Relaxed structures: Ba3Ru2ZnO9

In Ba3Ru2ZnO9, one Ru atom in 4 was replaced by Co, Rh or Re. All runs used one cell of 30 atoms, in which the atoms and the lattice relaxed.

Ba3Ru2ZnO9 (P-3m1), relaxed in SOGGA (VASP):
{"group": "P-3m1", "cell": {"a": 5.621, "c": 6.889}, "sites": [["Ba", "1a", 0, 0, 0], ["Ba", "2d", "1/3", "2/3", 0.6579], ["O", "3e", 0, 0.5, 0], ["O", "6i", 0.173, 0.3459, 0.3232], ["Ru", "2d", "1/3", "2/3", 0.1613], ["Zn", "1b", 0, 0, 0.5]]}

Rh substituting for Ru in Ba3Ru2ZnO9 (P-3m1), 1 in 4, relaxed in r2SCAN (VASP):
30
Lattice="5.6812 0 0 -2.8406 4.92 0 0 0 13.9363" pbc="T T T"
Ba 0 0 0.002
Ru 2.841 1.64 1.128
O 1.478 0.854 2.223
O 4.203 0.854 2.223
O 2.841 3.213 2.223
Ba 0 3.28 2.422
Zn 0 0 3.508
Ba 2.841 1.64 4.627
O 0 1.688 4.689
O -1.379 4.076 4.689
O 1.379 4.076 4.689
Rh 0 3.28 5.823
Ba 0 0 6.904
O 2.841 0.034 7.007
O 1.45 2.443 7.007
O 4.231 2.443 7.007
Ru 2.841 1.64 8.126
O 1.482 0.856 9.238
O 4.199 0.856 9.238
O 2.841 3.209 9.238
Ba 0 3.28 9.31
Zn 0 0 10.448
Ba 2.841 1.64 11.57
O 0 1.706 11.686
O -1.363 4.067 11.686
O 1.363 4.067 11.686
Ru 0 3.28 12.797
O 2.841 0.002 13.928
O 1.422 2.459 13.928
O 4.259 2.459 13.928

Rh substituting for Ru in Ba3Ru2ZnO9 (P-3m1), 1 in 4, relaxed in PBEsol (VASP):
30
Lattice="5.6383 0 0 -2.8192 4.8829 0 0 0 13.83" pbc="T T T"
Ba 0 0 0.003
Ru 2.819 1.628 1.114
O 1.463 0.845 2.211
O 4.175 0.845 2.211
O 2.819 3.193 2.211
Ba 0 3.255 2.407
Zn 0 0 3.476
Ba 2.819 1.628 4.587
O 0 1.676 4.655
O -1.368 4.045 4.655
O 1.368 4.045 4.655
Rh 0 3.255 5.788
Ba 0 0 6.854
O 2.819 0.026 6.947
O 1.432 2.429 6.947
O 4.207 2.429 6.947
Ru 2.819 1.628 8.059
O 1.468 0.847 9.167
O 4.17 0.847 9.167
O 2.819 3.188 9.167
Ba 0 3.255 9.244
Zn 0 0 10.374
Ba 2.819 1.628 11.476
O 0 1.69 11.595
O -1.355 4.038 11.595
O 1.355 4.038 11.595
Ru 0 3.255 12.706
O 2.819 0.002 13.822
O 1.411 2.441 13.822
O 4.227 2.441 13.822

Rh substituting for Ru in Ba3Ru2ZnO9 (P-3m1), 1 in 4, relaxed in SOGGA (VASP):
30
Lattice="5.622 0 0 -2.811 4.8688 0 0 0 13.7887" pbc="T T T"
Ba 0 0 0.002
Ru 2.811 1.623 1.111
O 1.458 0.842 2.207
O 4.164 0.842 2.207
O 2.811 3.185 2.207
Ba 0 3.246 2.399
Zn 0 0 3.464
Ba 2.811 1.623 4.573
O 0 1.671 4.642
O -1.364 4.033 4.642
O 1.364 4.033 4.642
Rh 0 3.246 5.771
Ba 0 0 6.832
O 2.811 0.025 6.925
O 1.427 2.422 6.925
O 4.195 2.422 6.925
Ru 2.811 1.623 8.034
O 1.463 0.845 9.14
O 4.159 0.845 9.14
O 2.811 3.18 9.14
Ba 0 3.246 9.216
Zn 0 0 10.341
Ba 2.811 1.623 11.442
O 0 1.685 11.56
O -1.352 4.026 11.56
O 1.352 4.026 11.56
Ru 0 3.246 12.669
O 2.811 0.002 13.782
O 1.407 2.434 13.782
O 4.215 2.434 13.782

Re substituting for Ru in Ba3Ru2ZnO9 (P-3m1), 1 in 4, relaxed in r2SCAN (VASP) (doubtful: two programs disagree under PBEsol):
30
Lattice="5.6942 0 0 -2.8471 4.9313 0 0 0 13.9748" pbc="T T T"
O 2.847 0.001 0.003
O 1.425 2.465 0.003
O 4.27 2.465 0.003
Ru 2.847 1.644 1.116
O 1.481 0.855 2.281
O 4.213 0.855 2.281
O 2.847 3.221 2.281
Ba 0 3.288 2.3
Zn 0 0 3.409
Ba 2.847 1.644 4.529
O 0 1.728 4.754
O -1.351 4.068 4.754
O 1.351 4.068 4.754
Re 0 3.288 5.846
O -1.376 2.493 6.951
O 1.376 2.493 6.951
O 0 4.877 6.951
Ba 0 0 7.089
Ru 2.847 1.644 8.145
O 1.464 0.846 9.242
O 4.23 0.846 9.242
O 2.847 3.24 9.242
Ba 0 3.288 9.437
Zn 0 0 10.506
Ba 2.847 1.644 11.59
O 0 1.708 11.726
O -1.368 4.078 11.726
O 1.368 4.078 11.726
Ru 0 3.288 12.851
Ba 0 0 13.958

Re substituting for Ru in Ba3Ru2ZnO9 (P-3m1), 1 in 4, relaxed in PBEsol (VASP) (doubtful: two programs disagree under PBEsol):
30
Lattice="5.6513 0 0 -2.8257 4.8942 0 0 0 13.8719" pbc="T T T"
O 2.826 0 0.002
O -1.413 2.447 0.002
O 1.413 2.447 0.002
Ru 2.826 1.631 1.102
O 1.47 0.849 2.258
O 4.181 0.849 2.258
O 2.826 3.196 2.258
Ba 0 3.263 2.292
Zn 0 0 3.404
Ba 2.826 1.631 4.491
O 0 1.702 4.711
O -1.351 4.043 4.711
O 1.351 4.043 4.711
Re 0 3.263 5.812
O -1.38 2.466 6.911
O 1.38 2.466 6.911
O 0 4.857 6.911
Ba 0 0 7.037
Ru 2.826 1.631 8.071
O 1.454 0.839 9.176
O 4.198 0.839 9.176
O 2.826 3.216 9.176
Ba 0 3.263 9.371
Zn 0 0 10.424
Ba 2.826 1.631 11.495
O 0 1.693 11.639
O -1.36 4.048 11.639
O 1.36 4.048 11.639
Ru 0 3.263 12.761
Ba 0 0 13.857

Re substituting for Ru in Ba3Ru2ZnO9 (P-3m1), 1 in 4, relaxed in SOGGA (VASP):
30
Lattice="5.6357 0 0 -2.8178 4.8806 0 0 0 13.8318" pbc="T T T"
O 2.818 0.001 0.002
O 1.409 2.44 0.002
O 4.226 2.44 0.002
Ru 2.818 1.627 1.098
O 1.466 0.846 2.251
O 4.17 0.846 2.251
O 2.818 3.188 2.251
Ba 0 3.254 2.286
Zn 0 0 3.397
Ba 2.818 1.627 4.479
O 0 1.696 4.695
O -1.349 4.033 4.695
O 1.349 4.033 4.695
Re 0 3.254 5.795
O -1.378 2.458 6.891
O 1.378 2.458 6.891
O 0 4.845 6.891
Ba 0 0 7.016
Ru 2.818 1.627 8.047
O 1.449 0.837 9.15
O 4.186 0.837 9.15
O 2.818 3.207 9.15
Ba 0 3.254 9.344
Zn 0 0 10.395
Ba 2.818 1.627 11.463
O 0 1.688 11.605
O -1.356 4.037 11.605
O 1.356 4.037 11.605
Ru 0 3.254 12.724
Ba 0 0 13.818
